Computed properties of CaHfN2 (I41/amd)

CaHfN2 was derived from MgHfN2 (I41/amd) by replacing Mg by Ca.

How was it computed?
The geometry is from PBEsol (VASP, 520 eV cutoff) under symmetry constraints. Single-point runs followed with the hybrid HSE06 (VASP) and r2SCAN (Quantum ESPRESSO). Values from the machine-learned potential PET-OMAD-S follow a separate relaxation.

Computing times, on virtual CPUs of a shared Intel Xeon server
Method | k-points | One run
PBEsol (VASP) | 8×8×8 | not given
r2SCAN (Quantum ESPRESSO) | 8×8×8 | 14 min on 8 CPUs
TASK (GPAW) | 8×8×8 | not given
HSE12s (VASP) | 5×5×5 | not given
HSE06 (VASP) | 5×5×5 | not given
PET-OMAD-S | n/a | under 1 s on 1 CPU
One run is the wall time to compute the 8-atom cell from scratch, at fixed geometry with those k-points, plus any analysis of its bands, orbitals and charges, which differs between methods.

A machine-learned potential finds that this structure, once disturbed, distorts and gains at least 23 meV per atom.

Where are the atoms?
The crystal is tetragonal, I41/amd (No. 141, origin choice 1), with a = 4.620 Å, c = 9.449 Å. Its sites are N 8e (0, 0, 0.230); Ca 4b (0, 0, 1/2); Hf 4a (0, 0, 0). Ca has 6 N at 2.32 to 2.55 Å; Hf has 6 N at 2.17 to 2.32 Å.

What is known of its stability?
At 0 K, PBEsol finds it unstable against strain.

What does the calculation predict?
Property | Method and value
Band gap (eV) | PBEsol gives 0.02, HSE06 gives 1.04, r2SCAN gives 0.29
Formation energy (eV/atom) | PBEsol gives −1.657, PET-OMAD-S gives −1.647
Volume per atom (Å³) | PBEsol gives 12.60, PET-OMAD-S gives 12.60
Highest TO phonon at Γ (cm⁻¹) | PBEsol gives 558, PET-OMAD-S gives 545

The PBEsol gap is so narrow that the bands may be crossed or inverted.

What has been measured?
A sample of this composition has been made, with a cell that fits Fm-3m (Rom et al., 2024).